Nb5VAs2 (P-4m2)

This crystal was derived from V3As (Pm-3n) by replacing 83.3% of the V by Nb in an ordered pattern.

The geometry is from PBEsol (420 eV cutoff) under symmetry constraints. Values from the machine-learned potential PET-OMAD-S and r2SCAN follow a separate relaxation.

Computing times, on virtual CPUs of a shared Intel Xeon (Granite Rapids) server
Method | k-points | One run
PBEsol | 8×8×8 | 2.1 min on 1 CPU
r2SCAN | 8×8×8 | 2.3 min on 1 CPU
HSE06 | 4×4×4 | 2.7 min on 2 CPUs
PET-OMAD-S | n/a | under 1 s on 1 CPU
One run is the wall time to compute the 8-atom cell from scratch, at fixed geometry with those k-points, plus any analysis of its bands, orbitals and charges, which differs between methods.

The density of states is a broadened average over interpolated bands, and can be 20% or more from the value at the Fermi level itself.

Tetragonal, P-4m2 (No. 115), with a = 5.047 Å, c = 4.986 Å
Nb 4k (1/2, 0.249, 0.250), 1a (0, 0, 0)
V 1d (0, 0, 1/2)
As 2g (0, 1/2, 0.255)

At 0 K, PET-OMAD-S finds no imaginary vibration in a supercell of 64 atoms. Its PBEsol energy of mixing from V3As and Nb3As in the Pm-3n structure is +35 meV/atom.

Formation energy (eV/atom): PBEsol gives −0.402, PET-OMAD-S gives −0.369, r2SCAN gives −0.414
Volume per atom (Å³): PBEsol gives 15.87, PET-OMAD-S gives 15.96, r2SCAN gives 16.26
Bulk modulus (GPa): PET-OMAD-S gives 169
Density of states within 0.4 eV of E_F (states/eV per atom): PBEsol gives 0.60, r2SCAN gives 0.55

It has no band gap in PBEsol, and the states at the Fermi level are mainly Nb d and V d.